Crystal record: AgGaSeTe (Cc)

AgGaSeTe was built from CuGaSeTe (Cc; itself made from CuGaSe2 by substitution) by replacing Cu by Ag.

PBEsol: plane-wave DFT (VASP), gave the structure
MACE-MPA-0: machine-learned potential, relaxed for itself

Computing times, on virtual CPUs of a shared server
Method | k-points | One run
PBEsol (VASP) | 5×5×5 | 3.5 min on 1 CPU
MACE-MPA-0 | n/a | under 1 s on 1 CPU
One run is the wall time to compute the 8-atom cell from scratch, at fixed geometry with those k-points, plus any analysis of its bands, orbitals and charges, which differs between methods.

Spin-orbit coupling is left out of the properties listed below, though the crystal holds Te.

Method | Band gap (eV) | Formation energy (eV/atom) | Volume per atom (Å³) | Bulk modulus (GPa)
PBEsol | 0.22 | −0.311 | 26.97 | n/a
MACE-MPA-0 | n/a | −0.387 | 28.70 | 40

The PBEsol gap is so narrow that the bands may be crossed or inverted.

At 0 K, MACE-MPA-0 finds no imaginary vibration in a supercell of 64 atoms.

The crystal is monoclinic (Cc). Its primitive cell in POSCAR format:
AgGaSeTe
1.0
4.3089 -4.3093 0.0518
4.3089 4.3093 0.0518
-4.2357 0 5.7587
Ag Ga Se Te
2 2 2 2
Direct
0.9973 0.7279 0.5004
0.7279 0.9973 0.0004
0.4999 0.2704 0.4997
0.2704 0.4999 0.9997
0.3778 0.605 0.749
0.605 0.3778 0.249
0.1436 0.8782 0.2509
0.8782 0.1436 0.7509

Ga has 2 Se at 2.44 to 2.45 and 2 Te at 2.62 to 2.63 Å; Ag has 2 Se at 2.61 and 2 Te at 2.73 to 2.74 Å.